Relaxed structures: Ag2ClBr

Biaxial strain was applied to Ag2ClBr in the (001) plane. Positive strain is tensile. Indices refer to the conventional cell of the ordered crystal (Imma). On the cubic axes of the simpler crystal in which Cl and Br aren't told apart, (001) is of the type {110}. The atoms and the rest of the lattice relaxed, so that the only stress is the imposed one.

Ag2ClBr (Imma), +1.2% biaxial strain in the (001) plane, relaxed in PBE (GPAW):
{"group": "Imma", "cell": {"a": 8.201, "b": 11.609, "c": 7.957}, "sites": [["Ag", "4e", 0, 0.25, 0.5064], ["Ag", "4e", 0, 0.25, 0.9928], ["Ag", "8g", 0.25, 0.0024, 0.75], ["Br", "4a", 0, 0, 0], ["Br", "4c", 0.25, 0.25, 0.25], ["Cl", "4b", 0, 0, 0.5], ["Cl", "4d", 0.25, 0.25, 0.75]]}

Ag2ClBr (Imma), +2.4% biaxial strain in the (001) plane, relaxed in PBE (GPAW):
{"group": "Imma", "cell": {"a": 8.299, "b": 11.746, "c": 7.832}, "sites": [["Ag", "4e", 0, 0.25, 0.5071], ["Ag", "4e", 0, 0.25, 0.9921], ["Ag", "8g", 0.25, 0.0017, 0.75], ["Br", "4a", 0, 0, 0], ["Br", "4c", 0.25, 0.25, 0.25], ["Cl", "4b", 0, 0, 0.5], ["Cl", "4d", 0.25, 0.25, 0.75]]}

Ag2ClBr (Imma), +3.6% biaxial strain in the (001) plane, relaxed in PBE (GPAW):
{"group": "Imma", "cell": {"a": 8.396, "b": 11.884, "c": 7.714}, "sites": [["Ag", "4e", 0, 0.25, 0.508], ["Ag", "4e", 0, 0.25, 0.9912], ["Ag", "8g", 0.25, 0.0007, 0.75], ["Br", "4a", 0, 0, 0], ["Br", "4c", 0.25, 0.25, 0.25], ["Cl", "4b", 0, 0, 0.5], ["Cl", "4d", 0.25, 0.25, 0.75]]}

Ag2ClBr (Imma), +3.6% biaxial strain in the (001) plane, other dimensions held, relaxed in PBE (GPAW):
{"group": "Imma", "cell": {"a": 8.396, "b": 11.884, "c": 8.091}, "sites": [["Ag", "4e", 0, 0.25, 0.506], ["Ag", "4e", 0, 0.25, 0.993], ["Ag", "8g", 0.25, 0.0014, 0.75], ["Br", "4a", 0, 0, 0], ["Br", "4c", 0.25, 0.25, 0.25], ["Cl", "4b", 0, 0, 0.5], ["Cl", "4d", 0.25, 0.25, 0.75]]}
